NaMnIrO4 (P4322)

The starting structure is that of LiCoSbO4 (P4322), with Co replaced by Mn, Li replaced by Na, and Sb replaced by Ir.

VASP relaxed the atoms and the lattice in PBE+U, with PBE PAW potentials (O, Na_pv, Mn_pv, Ir), a 520 eV cutoff, Gaussian smearing of 0.05 eV, U = 3.9 eV on Mn d and 4×4×3 k-points along the computed cell's own vectors. r2SCAN was run once at that geometry, with no U, from the same starting spins. The spins are collinear and spin–orbit coupling is left out, so no moment has an orbital part. An atom's moment is the part within a sphere round it, so the atoms' moments needn't add up to the cell's. In a test, such moments on V to Ni lay typically 0.2 to 0.4 μB from measured ordered moments. In a test, a search of spin orders like the one below ended with antiparallel spins for three in four known antiferromagnets, and with parallel ones for seven in eight ferromagnets.

Computing times, on virtual CPUs of a shared server
Method | k-points | Work | Runs | Total CPU time
PBE+U (VASP) | 4×4×3 | 1 cell of 28 atoms, relaxed | 6 | 3.6 h
r2SCAN (VASP) | 4×4×3 | 1 cell of 28 atoms, fixed geometry | 1 | 61 min
A total includes any relaxation, mostly from another method's geometry, and further runs for band edges, spin states, other properties or references, whose cells and meshes can differ.

In a metal, r2SCAN tends to overstate moments. The PBE+U formation energy is against the pure elements, each relaxed by the same method but with no U on Mn. It includes the fitted corrections of Wang et al. (2021) that the Materials Project uses: −0.687 eV for each O and −1.668 eV for each Mn. In a test on known compounds, such values lay typically 0.05 eV per atom from measured enthalpies, and over 0.18 in one case of ten. It doesn't show whether the crystal is stable against other compounds.

The crystal is tetragonal (P4322). Its 28-atom cell in fractional coordinates:
a, b, c = 6.337, 6.337, 8.632 Å; α, β, γ = 90°, 90°, 90°
O 0.7857 0.5278 0.4796
O 0.2143 0.5278 0.5204
O 0.5278 0.7857 0.7704
O 0.4722 0.7857 0.2296
O 0.5278 0.2143 0.7296
O 0.4722 0.2143 0.2704
O 0.7857 0.4722 0.0204
O 0.2143 0.4722 0.9796
O 0.9837 0.7801 0.7323
O 0.0163 0.7801 0.2677
O 0.7801 0.9837 0.5177
O 0.2199 0.9837 0.4823
O 0.7801 0.0163 0.9823
O 0.2199 0.0163 0.0177
O 0.0163 0.2199 0.2323
O 0.9837 0.2199 0.7677
Na 0.7452 0.5 0.75
Na 0.2548 0.5 0.25
Na 0.5 0.7452 0.5
Na 0.5 0.2548 0
Mn 0.7525 0.2475 0.375
Mn 0.2475 0.2475 0.625
Mn 0.7525 0.7525 0.125
Mn 0.2475 0.7525 0.875
Ir 0 0.7459 0.5
Ir 0.7459 0 0.75
Ir 0.2541 0 0.25
Ir 0 0.2541 0

Spin moments in μB, in the same order of atoms:
PBE+U: −0.17 −0.17 −0.17 −0.17 −0.17 −0.17 −0.17 −0.17 −0.11 −0.11 −0.11 −0.11 −0.11 −0.11 −0.11 −0.11 0.00 0.00 0.00 0.00 4.42 4.42 4.42 4.42 −0.90 −0.90 −0.90 −0.90
r2SCAN: −0.15 −0.15 −0.15 −0.15 −0.15 −0.15 −0.15 −0.15 −0.10 −0.10 −0.10 −0.10 −0.10 −0.10 −0.10 −0.10 0.00 0.00 0.00 0.00 4.20 4.20 4.20 4.20 −0.85 −0.85 −0.85 −0.85

Property | Method and value
Net spin moment of the 28-atom cell | PBE+U gives 12.00 μB, r2SCAN gives 12.01 μB
Formation energy | PBE+U gives −1.593 eV/atom
Volume | PBE+U gives 12.38 Å³ per atom

In PBE+U the state given has antiparallel spins that don't cancel, and no gap or one of under 0.1 eV. Its spins started with sizes of 5 μB on Mn and 1 μB on Ir. The crystal was first relaxed from a start with parallel spins, and two other patterns of signs were then tried at that geometry. The first state is the one given. The nearest other had antiparallel spins that cancel, and lay 74 meV per atom of Ir or Mn above it. An order that wasn't tried may lie lower. The relaxation kept the symmetry of the atoms and their starting spins. Any distortions of under 0.02 Å were then averaged out.